Relaxed structures: TiCo2CuAl2

Superlattices of TiCo2CuAl2 and TiCo2CuGa2 were built with (010) interfaces. Each has n planes of Al and then n of Ga, and n was varied. Indices refer to the conventional cell of the ordered crystal (Amm2). Each stands free: its atoms and lattice relaxed, so the two kinds of layer share one in-plane lattice. The two pure crystals are given unstrained, in the same structure.

TiCo2CuAlGa (Pmm2), 1 + 1 superlattice, relaxed in PBEsol (VASP):
{"group": "Pmm2", "cell": {"a": 2.921, "b": 4.068, "c": 12.363}, "sites": [["Al", "1b", 0, 0.5, 0.5018], ["Al", "1b", 0, 0.5, 0.8298], ["Co", "1c", 0.5, 0, 0.168], ["Co", "1c", 0.5, 0, 0.8303], ["Co", "1d", 0.5, 0.5, 0.3296], ["Co", "1d", 0.5, 0.5, 0.668], ["Cu", "1c", 0.5, 0, 0.4956], ["Cu", "1d", 0.5, 0.5, 0.9952], ["Ga", "1a", 0, 0, 0.0036], ["Ga", "1a", 0, 0, 0.3298], ["Ti", "1a", 0, 0, 0.6738], ["Ti", "1b", 0, 0.5, 0.1744]]}

TiCo2CuAlGa (Pmc21), 2 + 2 superlattice, relaxed in PBEsol (VASP):
{"group": "Pmc2_1", "cell": {"a": 2.918, "b": 8.142, "c": 12.371}, "sites": [["Al", "2a", 0, 0.3739, 0.0018], ["Al", "2a", 0, 0.374, 0.3305], ["Co", "2b", 0.5, 0.1237, 0.3295], ["Co", "2b", 0.5, 0.1268, 0.6679], ["Co", "2b", 0.5, 0.374, 0.1684], ["Co", "2b", 0.5, 0.376, 0.8305], ["Cu", "2b", 0.5, 0.1232, 0.9944], ["Cu", "2b", 0.5, 0.3781, 0.496], ["Ga", "2a", 0, 0.1265, 0.8287], ["Ga", "2a", 0, 0.1283, 0.504], ["Ti", "2a", 0, 0.1233, 0.174], ["Ti", "2a", 0, 0.3762, 0.6742]]}

TiCo2CuGa2 (Amm2), relaxed in PBEsol (VASP):
{"group": "Amm2", "cell": {"a": 2.988, "b": 4.038, "c": 12.222}, "sites": [["Co", "2b", 0.5, 0, 0.1673], ["Co", "2b", 0.5, 0, 0.8301], ["Cu", "2b", 0.5, 0, 0.4943], ["Ga", "2a", 0, 0, 0.0052], ["Ga", "2a", 0, 0, 0.3284], ["Ti", "2a", 0, 0, 0.6747]]}
